Relaxed structures: Ta2Co

The amount of Pb in Ta2Co was varied, by putting it in place of one Ta atom in cells of 24 and 6 atoms. In each cell the atoms and the lattice relaxed.

Pb substituting for Ta in Ta2Co (I4/mcm), 6.25% Pb, relaxed in r2SCAN:
{"group": "Imm2", "cell": {"a": 8.672, "b": 9.973, "c": 8.607}, "sites": [["Co", "8e", 0.2441, 0.1257, 0.7494], ["Co", "8e", 0.2494, 0.3761, 0.7528], ["Pb", "2b", 0, 0.5, 0.1582], ["Ta", "2a", 0, 0, 0.1627], ["Ta", "2a", 0, 0, 0.8396], ["Ta", "2b", 0, 0.5, 0.8253], ["Ta", "4c", 0.1587, 0, 0.4981], ["Ta", "4c", 0.1622, 0.5, 0.5031], ["Ta", "4d", 0, 0.246, 0.3411], ["Ta", "4d", 0, 0.2479, 0.6624], ["Ta", "8e", 0.164, 0.245, 0.999]]}

Pb substituting for Ta in Ta2Co (I4/mcm), 6.25% Pb, relaxed in PBEsol:
{"group": "Imm2", "cell": {"a": 8.622, "b": 9.873, "c": 8.602}, "sites": [["Co", "8e", 0.2448, 0.1255, 0.7499], ["Co", "8e", 0.2497, 0.1242, 0.2522], ["Pb", "2b", 0, 0.5, 0.1577], ["Ta", "2a", 0, 0, 0.1626], ["Ta", "2a", 0, 0, 0.8399], ["Ta", "2b", 0, 0.5, 0.8268], ["Ta", "4c", 0.1582, 0, 0.4983], ["Ta", "4c", 0.1618, 0.5, 0.5033], ["Ta", "4d", 0, 0.2464, 0.342], ["Ta", "4d", 0, 0.2482, 0.6619], ["Ta", "8e", 0.1635, 0.2454, 0.9984]]}

Pb substituting for Ta in Ta2Co (I4/mcm), 25% Pb, relaxed in r2SCAN:
6
Lattice="0 0 -5.0932 -3.0399 -3.0399 2.5466 -3.1163 3.1163 -2.5466" pbc="T T T"
Pb -2.159 0.957 -5.093
Ta -2.071 -0.946 -2.547
Ta -4.062 1.046 -2.547
Co -2.967 -2.967 -1.273
Ta -4.166 -1.05 0
Co -2.967 -2.967 1.273

Pb substituting for Ta in Ta2Co (I4/mcm), 25% Pb, relaxed in PBEsol:
6
Lattice="0 0 -5.042 -3.0401 -3.0401 2.521 -3.0966 3.0966 -2.521" pbc="T T T"
Pb -2.147 0.95 -5.042
Ta -2.068 -0.949 -2.521
Ta -4.046 1.029 -2.521
Co -2.975 -2.975 -1.26
Ta -4.142 -1.046 0
Co -2.975 -2.975 1.261
